Computed properties of Zr3C4 (Immm)

Zr3C4 was built from Zr3B4 (Immm) by replacing B by C.

We optimised the atoms and lattice with plane-wave r2SCAN in VASP, keeping the symmetry. For comparison we relaxed it with PBEsol (VASP), the machine-learned potential PET-OMat-S and SOGGA11 (VASP).

Computing times, on virtual CPUs of a shared Intel Xeon server
Method | k-points | One run
r2SCAN (VASP) | 12×12×12 | 3.1 min on 8 CPUs
PBEsol (VASP) | 12×12×12 | 2.5 min on 4 CPUs
SOGGA11 (VASP) | 12×12×12 | 2.8 min on 4 CPUs
PET-OMat-S | n/a | under 1 s on 1 CPU
One run is the wall time to compute the 7-atom cell from scratch, at fixed geometry with those k-points, plus any analysis of its bands, orbitals and charges, which differs between methods.

An atom moved by 0.9 Å as the cell relaxed, so its bonds may not be those that it was built with. A machine-learned potential finds that this structure, once disturbed, distorts and gains at least 291 meV per atom. The formation energy's elemental references include diamond-cubic C. SOGGA11 is a GGA of the Minnesota family, which keeps the gradient expansion to second order and was otherwise fitted to molecules. The density of states is a broadened average over interpolated bands, and can be 20% or more from the value at the Fermi level itself.

Method | Formation energy (eV/atom) | Volume per atom (Å³) | Density of states at E_F (states/eV per atom)
r2SCAN | −0.238 | 12.40 | 0.41
PBEsol | −0.150 | 11.88 | 0.38
PET-OMat-S | −0.161 | 12.24 | n/a
SOGGA11 | −0.352 | 12.26 | 0.42

It has no band gap in r2SCAN, and the states at the Fermi level are mainly Zr d and C p.

At 0 K, PET-OMat-S finds it unstable against strain.

data_Zr3C4
_symmetry_space_group_name_H-M 'Immm'
_symmetry_Int_Tables_number 71
_cell_length_a 3.192
_cell_length_b 3.375
_cell_length_c 16.112
_cell_angle_alpha 90
_cell_angle_beta 90
_cell_angle_gamma 90
loop_
_atom_site_label
_atom_site_fract_x
_atom_site_fract_y
_atom_site_fract_z
C1 0 0 0.4563
C2 0.5 0 0.1849
Zr1 0 0 0
Zr2 0 0.5 0.1741